Relaxed structures: In2Ga6TeSe7

The amount of Sn in In2Ga6TeSe7 was varied, by putting it in place of one Ga atom (site 2 of 6) in cells of 48 and 16 atoms. In each cell the atoms and the lattice relaxed.

Sn substituting for Ga (site 2 of 6) in In2Ga6TeSe7 (P3m1), 5.56% Sn, spin-polarized, relaxed in PBE+D3(BJ) (GPAW):
{"group": "P31m", "cell": {"a": 6.733, "c": 32.385}, "sites": [["Ga", "1a", 0, 0, 0.048], ["Ga", "1a", 0, 0, 0.4453], ["Ga", "2b", "1/3", "2/3", 0.048], ["Ga", "2b", "1/3", "2/3", 0.4554], ["Ga", "2b", "1/3", "2/3", 0.5319], ["Ga", "3c", 0, 0.3329, 0.2123], ["Ga", "3c", 0, 0.3334, 0.2882], ["Ga", "3c", 0, 0.667, 0.7953], ["In", "1a", 0, 0, 0.9671], ["In", "2b", "1/3", "2/3", 0.9672], ["In", "3c", 0, 0.668, 0.7145], ["Se", "1a", 0, 0, 0.1772], ["Se", "1a", 0, 0, 0.3234], ["Se", "1a", 0, 0, 0.6715], ["Se", "1a", 0, 0, 0.8304], ["Se", "2b", "1/3", "2/3", 0.1774], ["Se", "2b", "1/3", "2/3", 0.3232], ["Se", "2b", "1/3", "2/3", 0.6722], ["Se", "2b", "1/3", "2/3", 0.8302], ["Se", "3c", 0, 0.3512, 0.418], ["Se", "3c", 0, 0.6666, 0.925], ["Se", "3c", 0, 0.6667, 0.0831], ["Sn", "1a", 0, 0, 0.5295], ["Te", "3c", 0, 0.3482, 0.5776]]}

Sn substituting for Ga (site 2 of 6) in In2Ga6TeSe7 (P3m1), 16.7% Sn, relaxed in PBE+D3(BJ) (GPAW):
16
Lattice="3.8741 0 0 -1.9371 3.3551 0 0 0 32.8452" pbc="T T T"
Ga 0 0 1.562
Se 1.937 1.118 2.707
Se 0 0 5.767
Ga 0 2.237 6.904
Ga 0 2.237 9.362
Se 0 0 10.504
Se 0 2.237 13.536
Ga 0 0 14.673
Sn 0 0 17.448
Te 0 2.237 19.248
Se 0 0 22.192
In 1.937 1.118 23.586
Ga 1.937 1.118 26.206
Se 0 0 27.347
Se 1.937 1.118 30.419
In 0 0 31.791
